Relaxed structures: Ir2PtNiSi4

Biaxial strain was applied to Ir2PtNiSi4 in the (100) plane. Positive strain is tensile. Indices refer to the conventional cell of the ordered crystal (Pm). The atoms and the rest of the lattice relaxed, so that the only stress is the imposed one.

Ir2PtNiSi4 (Pm), relaxed in r2SCAN (VASP):
{"group": "Pm", "cell": {"a": 5.386, "b": 3.475, "c": 5.98, "beta": 90.11}, "sites": [["Ir", "1a", 0.0012, 0, 0.1974], ["Ir", "1a", 0.5035, 0, 0.3082], ["Ni", "1b", 0.5025, 0.5, 0.7019], ["Pt", "1b", 0.0016, 0.5, 0.7977], ["Si", "1a", 0.1826, 0, 0.5739], ["Si", "1a", 0.6695, 0, 0.9217], ["Si", "1b", 0.3243, 0.5, 0.0795], ["Si", "1b", 0.8147, 0.5, 0.4199]]}

Ir2PtNiSi4 (Pm), relaxed in AM05 (VASP):
{"group": "Pm", "cell": {"a": 5.352, "b": 3.46, "c": 5.933, "beta": 90.17}, "sites": [["Ir", "1a", 0.0041, 0, 0.1959], ["Ir", "1a", 0.5066, 0, 0.3095], ["Ni", "1b", 0.4981, 0.5, 0.6983], ["Pt", "1b", 0.9975, 0.5, 0.8009], ["Si", "1a", 0.1837, 0, 0.5766], ["Si", "1a", 0.6684, 0, 0.919], ["Si", "1b", 0.3251, 0.5, 0.08], ["Si", "1b", 0.8165, 0.5, 0.4199]]}

Ir2PtNiSi4 (Pm), -1% biaxial strain in the (100) plane, relaxed in r2SCAN (VASP):
{"group": "Pm", "cell": {"a": 5.423, "b": 3.44, "c": 5.921, "beta": 90.12}, "sites": [["Ir", "1a", 0.0016, 0, 0.1966], ["Ir", "1a", 0.504, 0, 0.3099], ["Ni", "1b", 0.5018, 0.5, 0.7005], ["Pt", "1b", 0.0006, 0.5, 0.7989], ["Si", "1a", 0.1824, 0, 0.574], ["Si", "1a", 0.6685, 0, 0.9214], ["Si", "1b", 0.3258, 0.5, 0.0778], ["Si", "1b", 0.8153, 0.5, 0.4208]]}

Ir2PtNiSi4 (Pm), -1% biaxial strain in the (100) plane, relaxed in PBEsol (GPAW):
{"group": "Pm", "cell": {"a": 5.406, "b": 3.439, "c": 5.892, "beta": 90.19}, "sites": [["Ir", "1a", 0.0036, 0, 0.1957], ["Ir", "1a", 0.5062, 0, 0.3106], ["Ni", "1b", 0.4984, 0.5, 0.6974], ["Pt", "1b", 0.9976, 0.5, 0.8018], ["Si", "1a", 0.1845, 0, 0.5766], ["Si", "1a", 0.6682, 0, 0.9187], ["Si", "1b", 0.3258, 0.5, 0.0789], ["Si", "1b", 0.8158, 0.5, 0.4202]]}

Ir2PtNiSi4 (Pm), -1% biaxial strain in the (100) plane, relaxed in AM05 (VASP):
{"group": "Pm", "cell": {"a": 5.391, "b": 3.426, "c": 5.874, "beta": 90.19}, "sites": [["Ir", "1a", 0.0046, 0, 0.1953], ["Ir", "1a", 0.5071, 0, 0.3112], ["Ni", "1b", 0.4974, 0.5, 0.6971], ["Pt", "1b", 0.9966, 0.5, 0.802], ["Si", "1a", 0.1836, 0, 0.5766], ["Si", "1a", 0.6676, 0, 0.9187], ["Si", "1b", 0.3264, 0.5, 0.0782], ["Si", "1b", 0.8168, 0.5, 0.4209]]}

Ir2PtNiSi4 (Pm), -2% biaxial strain in the (100) plane, relaxed in r2SCAN (VASP):
{"group": "Pm", "cell": {"a": 5.465, "b": 3.405, "c": 5.861, "beta": 90.14}, "sites": [["Ir", "1a", 0.0021, 0, 0.1959], ["Ir", "1a", 0.5046, 0, 0.3118], ["Ni", "1b", 0.501, 0.5, 0.6995], ["Pt", "1b", 0.9998, 0.5, 0.7999], ["Si", "1a", 0.1823, 0, 0.574], ["Si", "1a", 0.6677, 0, 0.9211], ["Si", "1b", 0.327, 0.5, 0.0761], ["Si", "1b", 0.8155, 0.5, 0.4218]]}

Ir2PtNiSi4 (Pm), -2% biaxial strain in the (100) plane, relaxed in PBEsol (GPAW):
{"group": "Pm", "cell": {"a": 5.452, "b": 3.404, "c": 5.832, "beta": 90.2}, "sites": [["Ir", "1a", 0.0041, 0, 0.1951], ["Ir", "1a", 0.5068, 0, 0.3124], ["Ni", "1b", 0.4977, 0.5, 0.6964], ["Pt", "1b", 0.9966, 0.5, 0.8027], ["Si", "1a", 0.1845, 0, 0.5765], ["Si", "1a", 0.6676, 0, 0.9186], ["Si", "1b", 0.3269, 0.5, 0.077], ["Si", "1b", 0.8159, 0.5, 0.4212]]}

Ir2PtNiSi4 (Pm), -2% biaxial strain in the (100) plane, relaxed in AM05 (VASP):
{"group": "Pm", "cell": {"a": 5.437, "b": 3.391, "c": 5.815, "beta": 90.2}, "sites": [["Ir", "1a", 0.0051, 0, 0.1947], ["Ir", "1a", 0.5076, 0, 0.3129], ["Ni", "1b", 0.4967, 0.5, 0.6961], ["Pt", "1b", 0.9957, 0.5, 0.803], ["Si", "1a", 0.1837, 0, 0.5767], ["Si", "1a", 0.6671, 0, 0.9185], ["Si", "1b", 0.3274, 0.5, 0.0763], ["Si", "1b", 0.8168, 0.5, 0.4219]]}

Ir2PtNiSi4 (Pm), -3% biaxial strain in the (100) plane, relaxed in r2SCAN (VASP):
{"group": "Pm", "cell": {"a": 5.514, "b": 3.371, "c": 5.801, "beta": 90.15}, "sites": [["Ir", "1a", 0.0026, 0, 0.1951], ["Ir", "1a", 0.5051, 0, 0.3136], ["Ni", "1b", 0.5004, 0.5, 0.6986], ["Pt", "1b", 0.9989, 0.5, 0.8007], ["Si", "1a", 0.1826, 0, 0.5739], ["Si", "1a", 0.6672, 0, 0.921], ["Si", "1b", 0.3279, 0.5, 0.0742], ["Si", "1b", 0.8154, 0.5, 0.4228]]}

Ir2PtNiSi4 (Pm), -3% biaxial strain in the (100) plane, relaxed in PBEsol (GPAW):
{"group": "Pm", "cell": {"a": 5.505, "b": 3.369, "c": 5.773, "beta": 90.21}, "sites": [["Ir", "1a", 0.0047, 0, 0.1945], ["Ir", "1a", 0.5073, 0, 0.3141], ["Ni", "1b", 0.497, 0.5, 0.6958], ["Pt", "1b", 0.9957, 0.5, 0.8034], ["Si", "1a", 0.1848, 0, 0.5764], ["Si", "1a", 0.6673, 0, 0.9185], ["Si", "1b", 0.3277, 0.5, 0.0751], ["Si", "1b", 0.8155, 0.5, 0.4223]]}

Ir2PtNiSi4 (Pm), -3% biaxial strain in the (100) plane, relaxed in AM05 (VASP):
{"group": "Pm", "cell": {"a": 5.49, "b": 3.356, "c": 5.755, "beta": 90.21}, "sites": [["Ir", "1a", 0.0056, 0, 0.1942], ["Ir", "1a", 0.5082, 0, 0.3145], ["Ni", "1b", 0.496, 0.5, 0.6954], ["Pt", "1b", 0.9948, 0.5, 0.8037], ["Si", "1a", 0.1842, 0, 0.5766], ["Si", "1a", 0.6668, 0, 0.9184], ["Si", "1b", 0.3281, 0.5, 0.0743], ["Si", "1b", 0.8164, 0.5, 0.423]]}

Ir2PtNiSi4 (Pm), -3% biaxial strain in the (100) plane, other dimensions held, relaxed in r2SCAN (VASP):
{"group": "Pm", "cell": {"a": 5.386, "b": 3.371, "c": 5.801, "beta": 90.1}, "sites": [["Ir", "1a", 0.0046, 0, 0.195], ["Ir", "1a", 0.507, 0, 0.3131], ["Ni", "1b", 0.4977, 0.5, 0.6979], ["Pt", "1b", 0.9967, 0.5, 0.8014], ["Si", "1a", 0.1826, 0, 0.5754], ["Si", "1a", 0.6656, 0, 0.9196], ["Si", "1b", 0.3288, 0.5, 0.0751], ["Si", "1b", 0.8171, 0.5, 0.4226]]}

Ir2PtNiSi4 (Pm), -3% biaxial strain in the (100) plane, other dimensions held, relaxed in PBEsol (GPAW):
{"group": "Pm", "cell": {"a": 5.366, "b": 3.369, "c": 5.773, "beta": 90.17}, "sites": [["Ir", "1a", 0.0064, 0, 0.1941], ["Ir", "1a", 0.509, 0, 0.3137], ["Ni", "1b", 0.4948, 0.5, 0.6951], ["Pt", "1b", 0.9938, 0.5, 0.8041], ["Si", "1a", 0.1843, 0, 0.5779], ["Si", "1a", 0.6651, 0, 0.9171], ["Si", "1b", 0.3289, 0.5, 0.0761], ["Si", "1b", 0.8177, 0.5, 0.4219]]}

Ir2PtNiSi4 (Pm), -3% biaxial strain in the (100) plane, other dimensions held, relaxed in AM05 (VASP):
{"group": "Pm", "cell": {"a": 5.352, "b": 3.356, "c": 5.755, "beta": 90.17}, "sites": [["Ir", "1a", 0.0073, 0, 0.1938], ["Ir", "1a", 0.5098, 0, 0.3141], ["Ni", "1b", 0.4939, 0.5, 0.6947], ["Pt", "1b", 0.993, 0.5, 0.8043], ["Si", "1a", 0.1836, 0, 0.5781], ["Si", "1a", 0.6646, 0, 0.9169], ["Si", "1b", 0.3294, 0.5, 0.0753], ["Si", "1b", 0.8185, 0.5, 0.4226]]}
